Relaxed structures: Al4BAs3Sb2

In Al4BAs3Sb2, every Al atom was replaced by Ga or In. Each began in the structure of Al4BAs3Sb2, and the atoms and the lattice relaxed within its symmetry.

Al4BAs3Sb2 (R3m), relaxed in r2SCAN (our DFT code):
{"group": "R3m", "cell": {"a": 4.051, "c": 50.028}, "sites": [["Al", "3a", 0, 0, 0.0088], ["Al", "3a", 0, 0, 0.1932], ["Al", "3a", 0, 0, 0.6009], ["Al", "3a", 0, 0, 0.795], ["As", "3a", 0, 0, 0.1443], ["As", "3a", 0, 0, 0.3583], ["As", "3a", 0, 0, 0.7458], ["B", "3a", 0, 0, 0.3998], ["Sb", "3a", 0, 0, 0.5482], ["Sb", "3a", 0, 0, 0.9557]]}

Al4BAs3Sb2 (R3m), relaxed in PBEsol (our DFT code):
{"group": "R3m", "cell": {"a": 4.031, "c": 50.017}, "sites": [["Al", "3a", 0, 0, 0.0089], ["Al", "3a", 0, 0, 0.193], ["Al", "3a", 0, 0, 0.6009], ["Al", "3a", 0, 0, 0.7947], ["As", "3a", 0, 0, 0.1442], ["As", "3a", 0, 0, 0.3586], ["As", "3a", 0, 0, 0.7455], ["B", "3a", 0, 0, 0.4], ["Sb", "3a", 0, 0, 0.5483], ["Sb", "3a", 0, 0, 0.956]]}

Al4BAs3Sb2 (R3m), relaxed in SG4 (VASP):
{"group": "R3m", "cell": {"a": 4.02, "c": 50.047}, "sites": [["Al", "3a", 0, 0, 0.0092], ["Al", "3a", 0, 0, 0.1927], ["Al", "3a", 0, 0, 0.6008], ["Al", "3a", 0, 0, 0.7944], ["As", "3a", 0, 0, 0.144], ["As", "3a", 0, 0, 0.3588], ["As", "3a", 0, 0, 0.7453], ["B", "3a", 0, 0, 0.4002], ["Sb", "3a", 0, 0, 0.5483], ["Sb", "3a", 0, 0, 0.9563]]}

Ga4BAs3Sb2 (R3m), relaxed in r2SCAN (our DFT code):
{"group": "R3m", "cell": {"a": 4.038, "c": 49.606}, "sites": [["As", "3a", 0, 0, 0.1447], ["As", "3a", 0, 0, 0.3582], ["As", "3a", 0, 0, 0.7456], ["B", "3a", 0, 0, 0.3999], ["Ga", "3a", 0, 0, 0.0085], ["Ga", "3a", 0, 0, 0.1937], ["Ga", "3a", 0, 0, 0.6009], ["Ga", "3a", 0, 0, 0.795], ["Sb", "3a", 0, 0, 0.5482], ["Sb", "3a", 0, 0, 0.9553]]}

Ga4BAs3Sb2 (R3m), relaxed in PBEsol (our DFT code):
{"group": "R3m", "cell": {"a": 4.019, "c": 49.527}, "sites": [["As", "3a", 0, 0, 0.1444], ["As", "3a", 0, 0, 0.3585], ["As", "3a", 0, 0, 0.7452], ["B", "3a", 0, 0, 0.4002], ["Ga", "3a", 0, 0, 0.0088], ["Ga", "3a", 0, 0, 0.1934], ["Ga", "3a", 0, 0, 0.6009], ["Ga", "3a", 0, 0, 0.7946], ["Sb", "3a", 0, 0, 0.5483], ["Sb", "3a", 0, 0, 0.9556]]}

Ga4BAs3Sb2 (R3m), relaxed in SG4 (VASP):
{"group": "R3m", "cell": {"a": 4.009, "c": 49.522}, "sites": [["As", "3a", 0, 0, 0.255], ["As", "3a", 0, 0, 0.6413], ["As", "3a", 0, 0, 0.8557], ["B", "3a", 0, 0, 0.5996], ["Ga", "3a", 0, 0, 0.2056], ["Ga", "3a", 0, 0, 0.3991], ["Ga", "3a", 0, 0, 0.8068], ["Ga", "3a", 0, 0, 0.991], ["Sb", "3a", 0, 0, 0.0442], ["Sb", "3a", 0, 0, 0.4517]]}

In4BAs3Sb2 (R3m), unstable to distortion according to a learned potential, relaxed in r2SCAN (our DFT code):
{"group": "R3m", "cell": {"a": 4.298, "c": 52.985}, "sites": [["As", "3a", 0, 0, 0.1437], ["As", "3a", 0, 0, 0.3605], ["As", "3a", 0, 0, 0.7433], ["B", "3a", 0, 0, 0.3993], ["In", "3a", 0, 0, 0.0103], ["In", "3a", 0, 0, 0.1928], ["In", "3a", 0, 0, 0.6014], ["In", "3a", 0, 0, 0.793], ["Sb", "3a", 0, 0, 0.5487], ["Sb", "3a", 0, 0, 0.957]]}

In4BAs3Sb2 (R3m), unstable to distortion according to a learned potential, relaxed in PBEsol (our DFT code):
{"group": "R3m", "cell": {"a": 4.263, "c": 52.859}, "sites": [["As", "3a", 0, 0, 0.2571], ["As", "3a", 0, 0, 0.6392], ["As", "3a", 0, 0, 0.8565], ["B", "3a", 0, 0, 0.6004], ["In", "3a", 0, 0, 0.2074], ["In", "3a", 0, 0, 0.3987], ["In", "3a", 0, 0, 0.8075], ["In", "3a", 0, 0, 0.9895], ["Sb", "3a", 0, 0, 0.0427], ["Sb", "3a", 0, 0, 0.4511]]}

In4BAs3Sb2 (R3m), unstable to distortion according to a learned potential, relaxed in SG4 (VASP):
{"group": "R3m", "cell": {"a": 4.249, "c": 52.906}, "sites": [["As", "3a", 0, 0, 0.1434], ["As", "3a", 0, 0, 0.361], ["As", "3a", 0, 0, 0.7427], ["B", "3a", 0, 0, 0.3998], ["In", "3a", 0, 0, 0.0106], ["In", "3a", 0, 0, 0.1923], ["In", "3a", 0, 0, 0.6013], ["In", "3a", 0, 0, 0.7923], ["Sb", "3a", 0, 0, 0.5489], ["Sb", "3a", 0, 0, 0.9575]]}

Ga4BAs3Sb2 (R3m), held on the lattice of Al4BAs3Sb2, relaxed in r2SCAN (our DFT code):
{"group": "R3m", "cell": {"a": 4.051, "c": 50.028}, "sites": [["As", "3a", 0, 0, 0.1448], ["As", "3a", 0, 0, 0.3583], ["As", "3a", 0, 0, 0.7456], ["B", "3a", 0, 0, 0.3998], ["Ga", "3a", 0, 0, 0.0085], ["Ga", "3a", 0, 0, 0.1937], ["Ga", "3a", 0, 0, 0.6009], ["Ga", "3a", 0, 0, 0.795], ["Sb", "3a", 0, 0, 0.5482], ["Sb", "3a", 0, 0, 0.9553]]}

Ga4BAs3Sb2 (R3m), held on the lattice of Al4BAs3Sb2, relaxed in PBEsol (our DFT code):
{"group": "R3m", "cell": {"a": 4.032, "c": 50.004}, "sites": [["As", "3a", 0, 0, 0.2547], ["As", "3a", 0, 0, 0.6414], ["As", "3a", 0, 0, 0.8555], ["B", "3a", 0, 0, 0.6], ["Ga", "3a", 0, 0, 0.2054], ["Ga", "3a", 0, 0, 0.3991], ["Ga", "3a", 0, 0, 0.8066], ["Ga", "3a", 0, 0, 0.9912], ["Sb", "3a", 0, 0, 0.0444], ["Sb", "3a", 0, 0, 0.4517]]}

Ga4BAs3Sb2 (R3m), held on the lattice of Al4BAs3Sb2, relaxed in SG4 (VASP):
{"group": "R3m", "cell": {"a": 4.02, "c": 50.032}, "sites": [["As", "3a", 0, 0, 0.1444], ["As", "3a", 0, 0, 0.3588], ["As", "3a", 0, 0, 0.7451], ["B", "3a", 0, 0, 0.4002], ["Ga", "3a", 0, 0, 0.0089], ["Ga", "3a", 0, 0, 0.1932], ["Ga", "3a", 0, 0, 0.6008], ["Ga", "3a", 0, 0, 0.7944], ["Sb", "3a", 0, 0, 0.5484], ["Sb", "3a", 0, 0, 0.9558]]}
